Relaxed structures: GeSi2N4

The amount of C in GeSi2N4 was varied, by putting it in place of one N atom (site 2 of 8) in cells of 28 and 14 atoms. In each cell the atoms and the lattice relaxed.

C substituting for N (site 2 of 8) in GeSi2N4 (Pm), 6.25% C, spin-polarized, relaxed in r2SCAN (VASP):
28
Lattice="0 -5.9159 0 -3.9181 0 6.7585 -3.9117 2.9579 -6.7548" pbc="T T T"
N -4.975 -1.479 -4.614
N -5.047 1.479 -4.545
Ge -4.162 -2.959 -3.996
Ge -4.162 0.001 -3.996
N -3.902 -2.954 -2.185
N -3.902 -0.004 -2.185
N -1.421 -4.437 -1.955
N -1.416 -1.479 -2.029
Si -2.277 -2.951 -1.544
Si -2.277 -0.007 -1.544
Si -5.341 -2.961 -1.208
Si -5.341 0.003 -1.208
N -5.35 -1.479 -0.291
N -5.375 1.479 -0.314
N -2.458 -2.94 0.199
N -2.458 -0.018 0.199
Si -2.441 -4.437 1.125
Si -2.503 -1.479 1.17
Ge -5.543 -1.479 1.54
Ge -5.541 1.479 1.52
N -6.429 -2.959 2.028
N -6.429 0.001 2.028
C -3.837 -4.437 2.288
N -3.85 -1.479 2.286
Si -3.701 -1.479 4.045
Si -3.713 -4.437 4.113
N -2.883 -2.952 4.563
N -2.883 -0.006 4.563

C substituting for N (site 2 of 8) in GeSi2N4 (Pm), 6.25% C, spin-polarized, relaxed in PBEsol (VASP):
28
Lattice="0 -5.9211 0 -3.9282 0 6.7721 -3.9181 2.9606 -6.7662" pbc="T T T"
N -4.989 -1.48 -4.626
N -5.068 1.48 -4.552
Ge -4.181 -2.962 -4.002
Ge -4.181 0.001 -4.002
N -3.91 -2.956 -2.192
N -3.91 -0.005 -2.192
N -1.417 -4.441 -1.966
N -1.411 -1.48 -2.041
Si -2.277 -2.954 -1.559
Si -2.277 -0.007 -1.559
Si -5.343 -2.963 -1.199
Si -5.343 0.003 -1.199
N -5.353 -1.48 -0.275
N -5.38 1.48 -0.299
N -2.466 -2.942 0.188
N -2.466 -0.018 0.188
Si -2.458 -4.441 1.12
Si -2.518 -1.48 1.162
Ge -5.554 1.48 1.538
Ge -5.564 -1.48 1.557
N -6.45 -2.964 2.045
N -6.45 0.003 2.045
C -3.846 -4.441 2.292
N -3.863 -1.48 2.29
Si -3.713 -4.441 4.115
Si -3.699 -1.48 4.053
N -2.88 -2.955 4.575
N -2.88 -0.006 4.575

C substituting for N (site 2 of 8) in GeSi2N4 (Pm), 12.5% C, spin-polarized, relaxed in r2SCAN (VASP):
14
Lattice="0 -2.9371 0 3.9655 0 -6.8328 3.9309 0 6.8128" pbc="T T T"
N 2.841 -1.469 -4.611
Ge 3.709 0 -4.038
N 3.971 0 -2.22
N 6.462 -1.469 -2.026
Si 5.6 0 -1.575
Si 2.53 0 -1.231
N 2.514 -1.469 -0.322
N 5.454 0 0.169
Si 5.431 -1.469 1.13
Ge 2.281 -1.469 1.514
N 1.357 0 1.986
C 4.004 -1.469 2.298
Si 4.142 -1.469 4.15
N 4.977 0 4.637

C substituting for N (site 2 of 8) in GeSi2N4 (Pm), 12.5% C, spin-polarized, relaxed in PBEsol (VASP):
14
Lattice="0 -2.9403 0 3.9746 0 -6.8473 3.9362 0 6.825" pbc="T T T"
N 2.84 -1.47 -4.62
Ge 3.708 0 -4.046
N 3.98 0 -2.229
N 6.482 -1.47 -2.038
Si 5.615 0 -1.59
Si 2.543 0 -1.227
N 2.525 -1.47 -0.311
N 5.461 0 0.159
Si 5.429 -1.47 1.124
Ge 2.281 -1.47 1.528
N 1.353 0 1.997
C 4.008 -1.47 2.301
Si 4.158 -1.47 4.15
N 4.995 0 4.646
